Relaxed structures: Hf3TaSe7Te

In Hf3TaSe7Te, one Ta atom in 4 was replaced by Nb, Sb or Re. All runs used one cell of 48 atoms, in which the atoms and the lattice relaxed.

Nb substituting for Ta in Hf3TaSe7Te (P3m1), 1 in 4, relaxed in rVV10:
{"group": "P3m1", "cell": {"a": 7.502, "c": 25.229}, "sites": [["Hf", "1a", 0, 0, 0.2454], ["Hf", "1a", 0, 0, 0.4908], ["Hf", "1a", 0, 0, 0.7573], ["Hf", "3d", 0, 0.5, 0.4908], ["Hf", "3d", 0, 0.5, 0.2454], ["Hf", "3d", 0.5, 0, 0.7572], ["Nb", "1a", 0, 0, 0.0016], ["Se", "1b", "1/3", "2/3", 0.1818], ["Se", "1b", "1/3", "2/3", 0.4289], ["Se", "1b", "1/3", "2/3", 0.6934], ["Se", "1b", "1/3", "2/3", 0.9393], ["Se", "1c", "2/3", "1/3", 0.0638], ["Se", "1c", "2/3", "1/3", 0.3092], ["Se", "1c", "2/3", "1/3", 0.8209], ["Se", "3d", 0.1666, 0.3333, 0.3092], ["Se", "3d", 0.1667, 0.3333, 0.821], ["Se", "3d", 0.168, 0.336, 0.0639], ["Se", "3d", 0.3333, 0.1666, 0.6934], ["Se", "3d", 0.3333, 0.1667, 0.1817], ["Se", "3d", 0.3333, 0.1667, 0.4289], ["Se", "3d", 0.3361, 0.168, 0.9392], ["Ta", "3d", 0, 0.5, 0.0016], ["Te", "1c", "2/3", "1/3", 0.5677], ["Te", "3d", 0.1667, 0.3333, 0.5677]]}

Sb substituting for Ta in Hf3TaSe7Te (P3m1), 1 in 4, relaxed in rVV10:
{"group": "P3m1", "cell": {"a": 7.605, "c": 25.059}, "sites": [["Hf", "1a", 0, 0, 0.2457], ["Hf", "1a", 0, 0, 0.4909], ["Hf", "1a", 0, 0, 0.7571], ["Hf", "3d", 0, 0.5, 0.4909], ["Hf", "3d", 0.0003, 0.5002, 0.7569], ["Hf", "3d", 0.5002, 0.0003, 0.2459], ["Sb", "1a", 0, 0, 0.0013], ["Se", "1b", "1/3", "2/3", 0.1826], ["Se", "1b", "1/3", "2/3", 0.4296], ["Se", "1b", "1/3", "2/3", 0.6936], ["Se", "1b", "1/3", "2/3", 0.9395], ["Se", "1c", "2/3", "1/3", 0.0633], ["Se", "1c", "2/3", "1/3", 0.3092], ["Se", "1c", "2/3", "1/3", 0.8202], ["Se", "3d", 0.1666, 0.3332, 0.309], ["Se", "3d", 0.1668, 0.3335, 0.8204], ["Se", "3d", 0.177, 0.354, 0.064], ["Se", "3d", 0.3332, 0.1666, 0.6937], ["Se", "3d", "1/3", "1/6", 0.4296], ["Se", "3d", 0.3335, 0.1668, 0.1824], ["Se", "3d", 0.3541, 0.177, 0.9387], ["Ta", "3d", 0.0001, 0.5, 0.0014], ["Te", "1c", "2/3", "1/3", 0.5671], ["Te", "3d", 0.1667, 0.3333, 0.5671]]}

Re substituting for Ta in Hf3TaSe7Te (P3m1), 1 in 4, relaxed in rVV10:
48
Lattice="7.4816 0.0069 -0.0145 -3.7348 6.4835 0.0141 -0.0541 0.0296 25.265" pbc="T T T"
Ta 1.994 3.468 0.031
Re 3.501 6.082 0.031
Ta -2.055 3.582 0.106
Se -0.092 2.081 1.319
Se 3.78 2.16 1.557
Se -1.965 5.511 1.635
Se 1.794 5.324 1.802
Se 1.814 1.115 4.583
Se 5.568 1.117 4.58
Se -0.057 4.335 4.595
Se 3.702 4.347 4.593
Hf 3.694 0.025 6.173
Hf 7.437 0.028 6.185
Hf 1.826 3.27 6.202
Hf 5.566 3.267 6.211
Se -0.037 2.179 7.818
Se 3.696 2.178 7.809
Se -1.906 5.428 7.821
Se 1.829 5.429 7.81
Se 1.849 1.116 10.827
Se 5.59 1.119 10.819
Se -0.018 4.358 10.833
Se 3.722 4.361 10.825
Hf -0.018 0.031 12.394
Hf 3.723 0.034 12.388
Hf -1.885 3.273 12.4
Hf 1.855 3.276 12.394
Te -0.011 2.191 14.343
Te 3.73 2.195 14.337
Te 1.863 5.436 14.344
Te -1.878 5.432 14.351
Se 1.859 1.107 17.514
Se 5.607 1.113 17.511
Se -0.008 4.341 17.523
Se 3.741 4.35 17.522
Hf -0.005 0.022 19.136
Hf 1.872 3.267 19.132
Hf 0 6.505 19.123
Hf -1.871 3.263 19.162
Se 3.736 2.168 20.738
Se 1.867 5.43 20.741
Se 0.012 2.179 20.751
Se -1.862 5.431 20.756
Se 3.653 4.252 23.529
Se 5.692 1.089 23.692
Se -0.084 4.391 23.771
Se 1.785 0.998 24.011
Ta 4.071 0.045 25.226
